Relaxed structures: Ga3As2Sb

Films of Ga3As2Sb with (10-10) faces were cut to different thicknesses. Each has the bulk's composition, and bare surfaces. Indices refer to the conventional cell of the ordered crystal (P31m). On the hexagonal axes of the simpler crystal in which As and Sb aren't told apart, (10-10) is of the type {11-20}. The in-plane lattice was held at the bulk's, and all atoms relaxed.

The (10-10) surface of Ga3As2Sb (P31m), 6.2 Å film, relaxed in r2SCAN:
12
Lattice="6.7742 0 0 0 7.1084 0 0 0 17.1003" pbc="T T F"
Sb 4.264 0.172 6.162
As 0.889 4.603 6.386
Ga 3.204 5.019 6.933
Ga 6.709 6.759 6.927
Ga 3.473 1.149 8.55
As 0.951 1.229 8.55
As 4.33 3.529 8.55
Ga 0.106 3.638 8.55
Ga 3.204 5.019 10.167
Ga 6.709 6.759 10.173
As 0.889 4.603 10.715
Sb 4.264 0.172 10.938

The (10-10) surface of Ga3As2Sb (P31m), 6.2 Å film, relaxed in PBEsol:
12
Lattice="6.7535 0 0 0 7.0936 0 0 0 17.1003" pbc="T T F"
Sb 4.248 0.173 6.163
As 0.882 4.59 6.375
Ga 6.685 6.743 6.947
Ga 3.193 5.012 6.953
Ga 3.467 1.124 8.55
As 0.954 1.241 8.55
As 4.325 3.507 8.55
Ga 0.111 3.654 8.55
Ga 3.193 5.012 10.147
Ga 6.685 6.743 10.154
As 0.882 4.59 10.725
Sb 4.248 0.173 10.938

The (10-10) surface of Ga3As2Sb (P31m), 12.3 Å film, relaxed in r2SCAN:
24
Lattice="6.7742 0 0 0 7.1084 0 0 0 23.2508" pbc="T T F"
Sb 4.239 0.14 6.101
As 0.856 4.656 6.489
Ga 3.165 5.067 7.022
Ga 6.624 6.774 7.05
Ga 3.385 1.23 8.374
As 4.287 3.519 8.513
Ga 0.024 3.582 8.545
As 0.906 1.24 8.593
Ga 3.374 4.638 10.516
Sb 4.29 7.1 10.533
As 0.902 4.712 10.58
Ga 0.167 7.099 10.627
Ga 0.167 3.545 12.624
Ga 3.374 1.084 12.735
As 0.902 1.158 12.671
Sb 4.29 3.546 12.718
Ga 0.024 0.028 14.706
As 0.906 4.795 14.658
As 4.287 7.073 14.738
Ga 3.385 4.784 14.877
Ga 3.165 1.513 16.229
Ga 6.624 3.22 16.201
As 0.856 1.102 16.761
Sb 4.239 3.694 17.15

The (10-10) surface of Ga3As2Sb (P31m), 12.3 Å film, relaxed in PBEsol:
24
Lattice="6.7535 0 0 0 7.0936 0 0 0 23.2508" pbc="T T F"
Sb 4.224 0.139 6.11
As 0.849 4.645 6.495
Ga 3.153 5.068 7.059
Ga 6.595 6.756 7.083
Ga 3.375 1.216 8.378
As 4.278 3.501 8.522
As 0.904 1.246 8.606
Ga 0.023 3.583 8.555
Ga 3.368 4.624 10.517
Sb 4.279 7.084 10.533
As 0.901 4.706 10.582
Ga 0.17 7.086 10.628
Ga 0.17 3.539 12.623
Ga 3.368 1.077 12.734
As 0.901 1.159 12.669
Sb 4.279 3.537 12.718
As 0.904 4.793 14.645
Ga 0.023 0.037 14.696
As 4.278 7.048 14.728
Ga 3.375 4.763 14.873
Ga 3.153 1.521 16.192
Ga 6.595 3.209 16.168
As 0.849 1.098 16.756
Sb 4.224 3.686 17.141

The (10-10) surface of Ga3As2Sb (P31m), 18.5 Å film, relaxed in r2SCAN:
36
Lattice="6.7742 0 0 0 7.1084 0 0 0 29.4013" pbc="T T F"
Sb 4.228 0.155 6.092
As 0.837 4.667 6.507
Ga 3.153 5.081 7.003
Ga 6.603 6.785 7.069
Ga 3.37 1.235 8.369
As 4.275 3.524 8.479
As 0.891 1.244 8.622
Ga 0.011 3.591 8.566
Sb 4.27 0 10.528
Ga 3.357 4.65 10.466
As 0.888 4.711 10.61
Ga 0.147 7.096 10.655
Sb 4.279 3.539 12.642
Ga 3.354 1.099 12.728
As 0.886 1.16 12.709
Ga 0.148 3.543 12.666
As 0.884 4.763 14.701
Ga 3.347 4.851 14.701
As 4.268 7.097 14.701
Ga 6.761 7.085 14.701
Ga 3.354 1.099 16.673
As 0.886 1.16 16.692
Ga 0.148 3.543 16.735
Sb 4.279 3.539 16.759
Ga 0.147 7.096 18.746
As 0.888 4.711 18.791
Sb 4.27 0 18.873
Ga 3.357 4.65 18.935
As 0.891 1.244 20.779
Ga 0.011 3.591 20.835
As 4.275 3.524 20.922
Ga 3.37 1.235 21.033
Ga 6.603 6.785 22.333
Ga 3.153 5.081 22.398
As 0.837 4.667 22.894
Sb 4.228 0.155 23.309

The (10-10) surface of Ga3As2Sb (P31m), 18.5 Å film, relaxed in PBEsol:
36
Lattice="6.7535 0 0 0 7.0936 0 0 0 29.4013" pbc="T T F"
Sb 4.214 0.157 6.106
As 0.83 4.655 6.524
Ga 3.141 5.085 7.045
Ga 6.571 6.765 7.114
Ga 3.36 1.221 8.379
As 4.267 3.505 8.491
As 0.889 1.249 8.646
Ga 0.012 3.591 8.587
Ga 3.35 4.638 10.469
Sb 4.26 7.091 10.534
As 0.887 4.703 10.624
Ga 0.151 7.081 10.667
Sb 4.266 3.532 12.646
Ga 3.344 1.096 12.729
As 0.882 1.158 12.717
Ga 0.149 3.534 12.672
As 0.879 4.752 14.701
Ga 3.337 4.842 14.701
As 4.256 7.084 14.701
Ga 6.739 7.068 14.701
Ga 3.344 1.096 16.672
As 0.882 1.158 16.684
Ga 0.149 3.534 16.729
Sb 4.266 3.532 16.755
Ga 0.151 7.081 18.735
As 0.887 4.703 18.777
Ga 3.35 4.638 18.932
Sb 4.26 7.091 18.867
As 0.889 1.249 20.755
Ga 0.012 3.591 20.814
As 4.267 3.505 20.91
Ga 3.36 1.221 21.022
Ga 6.571 6.765 22.288
Ga 3.141 5.085 22.356
As 0.83 4.655 22.877
Sb 4.214 0.157 23.296
